Relaxed structures: LaCuO2

In LaCuO2, one Cu atom in 8 was replaced by Fe, Pd or Pt. All runs used one cell of 32 atoms, in which the atoms and the lattice relaxed.

LaCuO2 (R-3m), relaxed in optPBE-vdW (VASP):
{"group": "R-3m", "cell": {"a": 3.864, "c": 17.188}, "sites": [["Cu", "3b", 0, 0, 0.5], ["La", "3a", 0, 0, 0], ["O", "6c", 0, 0, 0.3935]]}

Fe substituting for Cu in LaCuO2 (R-3m), 1 in 8, spin-polarized, relaxed in PBEsol (Quantum ESPRESSO):
{"group": "R-3m", "cell": {"a": 7.661, "c": 33.49}, "sites": [["Cu", "3a", 0, 0, 0], ["Cu", "9d", 0, 0.5, 0.5], ["Cu", "9e", 0, 0.5, 0], ["Fe", "3b", 0, 0, 0.5], ["La", "6c", 0, 0, 0.2498], ["La", "18h", 0.0017, 0.5008, 0.75], ["O", "6c", 0, 0, 0.0535], ["O", "6c", 0, 0, 0.447], ["O", "18h", 0.0006, 0.5003, 0.5537], ["O", "18h", 0.0006, 0.5003, 0.0535]]}

Fe substituting for Cu in LaCuO2 (R-3m), 1 in 8, spin-polarized, relaxed in optPBE-vdW (VASP):
{"group": "R-3m", "cell": {"a": 7.739, "c": 34.323}, "sites": [["Cu", "3b", 0, 0, 0.5], ["Cu", "9d", 0, 0.5, 0.5], ["Cu", "9e", 0, 0.5, 0], ["Fe", "3a", 0, 0, 0], ["La", "6c", 0, 0, 0.2502], ["La", "18h", 0.0015, 0.5007, 0.25], ["O", "6c", 0, 0, 0.0529], ["O", "6c", 0, 0, 0.4467], ["O", "18h", 0.0005, 0.5003, 0.5533], ["O", "18h", 0.0006, 0.5003, 0.0535]]}

Pd substituting for Cu in LaCuO2 (R-3m), 1 in 8, spin-polarized, relaxed in PBEsol (Quantum ESPRESSO):
{"group": "R-3m", "cell": {"a": 7.657, "c": 33.683}, "sites": [["Cu", "3b", 0, 0, 0.5], ["Cu", "9d", 0, 0.5, 0.5], ["Cu", "9e", 0, 0.5, 0], ["La", "6c", 0, 0, 0.2508], ["La", "18h", 0.0009, 0.5005, 0.2496], ["O", "6c", 0, 0, 0.0578], ["O", "6c", 0, 0, 0.4471], ["O", "18h", 0.0024, 0.5012, 0.0534], ["O", "18h", 0.004, 0.502, 0.4468], ["Pd", "3a", 0, 0, 0]]}

Pd substituting for Cu in LaCuO2 (R-3m), 1 in 8, spin-polarized, relaxed in optPBE-vdW (VASP):
{"group": "R-3m", "cell": {"a": 7.733, "c": 34.526}, "sites": [["Cu", "3b", 0, 0, 0.5], ["Cu", "9d", 0, 0.5, 0.5], ["Cu", "9e", 0, 0.5, 0], ["La", "6c", 0, 0, 0.2506], ["La", "18h", 0.0009, 0.5005, 0.2495], ["O", "6c", 0, 0, 0.0575], ["O", "6c", 0, 0, 0.4473], ["O", "18h", 0.0022, 0.5011, 0.0532], ["O", "18h", 0.0038, 0.5019, 0.447], ["Pd", "3a", 0, 0, 0]]}

Pt substituting for Cu in LaCuO2 (R-3m), 1 in 8, spin-polarized, relaxed in PBEsol (Quantum ESPRESSO):
{"group": "R-3m", "cell": {"a": 7.675, "c": 33.539}, "sites": [["Cu", "3a", 0, 0, 0], ["Cu", "9d", 0, 0.5, 0.5], ["Cu", "9e", 0, 0.5, 0], ["La", "6c", 0, 0, 0.2494], ["La", "18h", 0.0029, 0.5014, 0.7497], ["O", "6c", 0, 0, 0.0532], ["O", "6c", 0, 0, 0.443], ["O", "18h", 0.0019, 0.5009, 0.9465], ["O", "18h", 0.002, 0.501, 0.5536], ["Pt", "3b", 0, 0, 0.5]]}

Pt substituting for Cu in LaCuO2 (R-3m), 1 in 8, spin-polarized, relaxed in optPBE-vdW (VASP):
{"group": "R-3m", "cell": {"a": 7.754, "c": 34.365}, "sites": [["Cu", "3b", 0, 0, 0.5], ["Cu", "9d", 0, 0.5, 0.5], ["Cu", "9e", 0, 0.5, 0], ["La", "6c", 0, 0, 0.2506], ["La", "18h", 0.003, 0.5015, 0.2497], ["O", "6c", 0, 0, 0.0566], ["O", "6c", 0, 0, 0.447], ["O", "18h", 0.0018, 0.5009, 0.4467], ["O", "18h", 0.0021, 0.5011, 0.0535], ["Pt", "3a", 0, 0, 0]]}

Pt substituting for Cu in LaCuO2 (R-3m), 1 in 8, spin-polarized, relaxed in r2SCAN (VASP):
{"group": "R-3m", "cell": {"a": 7.716, "c": 33.889}, "sites": [["Cu", "3a", 0, 0, 0], ["Cu", "9d", 0, 0.5, 0.5], ["Cu", "9e", 0, 0.5, 0], ["La", "6c", 0, 0, 0.2494], ["La", "18h", 0.0031, 0.5015, 0.7496], ["O", "6c", 0, 0, 0.053], ["O", "6c", 0, 0, 0.4433], ["O", "18h", 0.0019, 0.501, 0.9467], ["O", "18h", 0.0023, 0.5011, 0.5535], ["Pt", "3b", 0, 0, 0.5]]}
